Cubic Re2CoGa from first principles

This crystal was built from Mn2CoGa (F-43m) by replacing Mn by Re.

r2SCAN: meta-GGA DFT (our DFT code), gave the structure
PBEsol: plane-wave DFT (our DFT code), relaxed for itself
PBEsol+SOC: plane-wave DFT (VASP), at the r2SCAN geometry

Computing times, on virtual CPUs of a shared AMD EPYC server
Method | k-points | One run
r2SCAN (our DFT code) | 12×12×12 | 56 s on 1 CPU
r2SCAN (VASP) | 12×12×12 | not given
PBEsol (our DFT code) | 12×12×12 | 33 s on 1 CPU
PBEsol+SOC (VASP) | 12×12×12 | not given
MS2 (VASP) | 12×12×12 | not given
OFR2 (VASP) | 12×12×12 | not given
PBEsol+DMFT (w2dynamics) | 18×18×18 | not given
One run is the wall time to compute the 4-atom cell from scratch, at fixed geometry with those k-points, plus any analysis of its bands, orbitals and charges, which differs between methods. DMFT's k-points and times are for primitive cells, which can have fewer atoms, and one run covers its bands and all the iterations of its loop.

r2SCAN tends to overstate a metal's moments. Bulk Re2CoGa was computed with parallel spins. At its relaxed geometry under PBEsol, one antiparallel start ends about 40 meV per magnetic atom higher, and no other order was tried. That test may not hold for r2SCAN, which finds much larger moments.

The crystal is cubic (F-43m). Its primitive cell in POSCAR format:
Re2CoGa
1.0
0 3.0154 3.0154
3.0154 0 3.0154
3.0154 3.0154 0
Re Co Ga
2 1 1
Direct
0 0 0
0.75 0.75 0.75
0.5 0.5 0.5
0.25 0.25 0.25

Property | Method and value
Formation energy (eV/atom) | r2SCAN gives 0.057, PBEsol gives 0.124
Spin moment per atom (μB) | r2SCAN gives 0.48, PBEsol gives 0.43, PBEsol+SOC gives 0.43
Volume per atom (Å³) | r2SCAN gives 13.71, PBEsol gives 13.45
Bulk modulus (GPa) | PBEsol gives 277

It has no band gap in r2SCAN, and the states at the Fermi level are mainly Re d and Co d. The hybrid HSE06 in our DFT code has no result, as its electronic state failed the program's own checks. Dynamical mean-field theory (PBEsol+DMFT in w2dynamics; U = 7.3 eV and J = 0.88 eV on Co d) describes the paramagnet at 600 K. Such results depend on U and J. The paramagnet is a metal whose quasiparticles are damped, so its mass enhancement is rough. It has a mass enhancement of 2.3 and unscreened d moments of up to 0.9 μB.

At 0 K, r2SCAN finds no imaginary vibration at the zone centre, though the machine-learned potential SevenNet-l3i5 finds almost no stiffness against one strain. In r2SCAN it is unstable against its elements.